Relaxed structures: WMoSe4

One point defect at a time was put into WMoSe4: W-on-Se antisite (next to 3 W); Se vacancy (next to 3 Mo). The perfect cell has 24 atoms. Its lattice was held, and the atoms relaxed.

A neutral W-on-Se antisite (next to 3 W) in WMoSe4 (P-6m2), 24-atom cell, relaxed in rev-vdW-DF2 (VASP):
{"group": "P3m1", "cell": {"a": 6.605, "c": 13.058}, "sites": [["Mo", "1a", 0, 0, 0.0035], ["Mo", "3d", 0.5004, 0.0009, 0.0062], ["Se", "1a", 0, 0, 0.6322], ["Se", "1c", "2/3", "1/3", 0.1344], ["Se", "1c", "2/3", "1/3", 0.8768], ["Se", "3d", 0.0012, 0.5006, 0.6243], ["Se", "3d", 0.1645, 0.329, 0.1343], ["Se", "3d", 0.1676, 0.3353, 0.8765], ["Se", "3d", 0.502, 0.004, 0.3662], ["W", "1a", 0, 0, 0.354], ["W", "1c", "2/3", "1/3", 0.4973], ["W", "3d", 0.1557, 0.3114, 0.4933]]}

A neutral Se vacancy (next to 3 Mo) in WMoSe4 (P-6m2), 24-atom cell, relaxed in rev-vdW-DF2 (VASP):
{"group": "P3m1", "cell": {"a": 6.605, "c": 13.058}, "sites": [["Mo", "1b", "1/3", "2/3", 0.999], ["Mo", "3d", 0.3239, 0.162, 0.9994], ["Se", "1a", 0, 0, 0.1288], ["Se", "1b", "1/3", "2/3", 0.3717], ["Se", "1b", "1/3", "2/3", 0.63], ["Se", "3d", 0.0013, 0.5006, 0.8713], ["Se", "3d", 0.3327, 0.1663, 0.6301], ["Se", "3d", 0.3336, 0.1668, 0.3716], ["Se", "3d", 0.5029, 0.0057, 0.1262], ["W", "1a", 0, 0, 0.5006], ["W", "3d", 0.5001, 0.0001, 0.501]]}
